Trigonal Ge8Si7C from first principles

This crystal was derived from Sn8Si7C (R3m; itself made from Si by substitution) by replacing Sn by Ge.

Method
The DFT code relaxed the cell in r2SCAN, with the DFT code's soft PAW datasets, plane waves to 500 eV, Gaussian smearing of 0.1 eV. A copy was also relaxed with PBEsol and the machine-learned potential PET-OMAD-S.

Computing times, on virtual CPUs of a shared AMD EPYC server
Method | k-points | One run
r2SCAN | 7×7×7 | 2.2 min on 2 CPUs
PBEsol | 7×7×7 | 2.8 min on 1 CPU
HSE06 | 4×4×4 | 1.7 min on 4 CPUs
HISS | 4×4×4 | 71 s on 4 CPUs
PET-OMAD-S | n/a | under 1 s on 1 CPU
One run is the wall time to compute the 16-atom cell from scratch, at fixed geometry with those k-points, plus any analysis of its bands, orbitals and charges, which differs between methods.

The formation energy's elemental references include diamond-cubic C. The hardness isn't simulated, but is estimated as 0.151 times the shear modulus, by Teter's empirical rule. In tests on known covalent crystals, that was typically within 20% of the measured hardness, and at times 50% off. It leaves out the hardening of real samples by alloying, dopants and other defects.

Properties
Method | Formation energy (eV/atom) | Volume per atom (Å³) | Bulk modulus (GPa) | Vickers hardness estimate (GPa)
r2SCAN | 0.176 | 20.24 | n/a | n/a
PBEsol | 0.179 | 20.16 | 85 | 8.3
PET-OMAD-S | 0.164 | 20.07 | 81 | 7.0

It has no band gap in r2SCAN.

Stability
At 0 K, r2SCAN finds no imaginary vibration at the zone centre. In r2SCAN it is unstable against its elements.

Structure
data_Ge8Si7C
_symmetry_space_group_name_H-M 'R3m'
_symmetry_Int_Tables_number 160
_cell_length_a 3.855
_cell_length_b 3.855
_cell_length_c 75.517
_cell_angle_alpha 90
_cell_angle_beta 90
_cell_angle_gamma 120
loop_
_atom_site_label
_atom_site_fract_x
_atom_site_fract_y
_atom_site_fract_z
C1 0 0 0.8432
Si1 0 0 0.3119
Si2 0 0 0.9359
Si3 0 0 0.2163
Si4 0 0 0.5598
Si5 0 0 0.4723
Si6 0 0 0.0639
Si7 0 0 0.343
Ge1 0 0 0.9676
Ge2 0 0 0.5917
Ge3 0 0 0.1844
Ge4 0 0 0.8168
Ge5 0 0 0.0955
Ge6 0 0 0.4407
Ge7 0 0 0.7197
Ge8 0 0 0.6872